Tetragonal BaPb2SrO4 from first principles

BaPb2SrO4 was derived from Ba3SrO4 (Pm-3m) by replacing 66.7% of the Ba by Pb in an ordered pattern.

The geometry is from r2SCAN (our DFT code, 500 eV cutoff) under symmetry constraints. Single-point runs followed with G0W0@HSE06 (VASP). Values from PBEsol (our DFT code) follow a separate relaxation.

Computing times, on virtual CPUs of a shared AMD EPYC server
Method | k-points | One run
r2SCAN (our DFT code) | 5×5×5 | 28 s on 1 CPU
r2SCAN (VASP) | 5×5×5 | not given
PBEsol (our DFT code) | 5×5×5 | 21 s on 1 CPU
HSE06 (our DFT code) | 3×3×3 | 36 s on 1 CPU
HSE03 (our DFT code) | 3×3×3 | 37 s on 1 CPU
G0W0@HSE06 (VASP) | 2×2×2 | not given
evGW0@r2SCAN (VASP) | 2×2×2 | not given
One run is the wall time to compute the 8-atom cell from scratch, at fixed geometry with those k-points, plus any analysis of its bands, orbitals and charges, which differs between methods. Semilocal runs correct the energies, forces and stresses of HSE06 (our DFT code) and HSE03 (our DFT code) for a coarse k-mesh, and a single run's time leaves them out.

A machine-learned potential finds that this structure, once disturbed, distorts and gains at least 74 meV per atom. The G0W0@HSE06 gap is rough, as its basis and k-mesh aren't fully converged. Spin-orbit coupling is left out of the properties listed below, though the crystal holds Pb.

Band gap (eV): r2SCAN gives 0.61, G0W0@HSE06 gives 0.71, PBEsol gives 0.23
Formation energy (eV/atom): r2SCAN gives −1.958, PBEsol gives −1.853
Volume per atom (Å³): r2SCAN gives 18.46, PBEsol gives 18.04
Bulk modulus (GPa): PBEsol gives 92
Harmonic-mean electron mass (m_e): r2SCAN gives 0.164

In r2SCAN the gap is direct; the valence edge is mainly O p and Pb s; the conduction edge is mainly Pb p. The self-consistent evGW0@r2SCAN in the program VASP gives a band gap of 0.33 eV.

At 0 K, r2SCAN finds it unstable, with imaginary vibration at the zone centre (down to 247i cm⁻¹).

{"space_group": "P4/mmm (No. 123)", "abc_angstrom": [5.299, 5.299, 5.259], "angles": [90, 90, 90], "sites": [["O", "1d", 0.5, 0.5, 0.5], ["O", "2f", 0, 0.5, 0], ["O", "1b", 0, 0, 0.5], ["Sr", "1a", 0, 0, 0], ["Pb", "2e", 0, 0.5, 0.5], ["Ba", "1c", 0.5, 0.5, 0]]}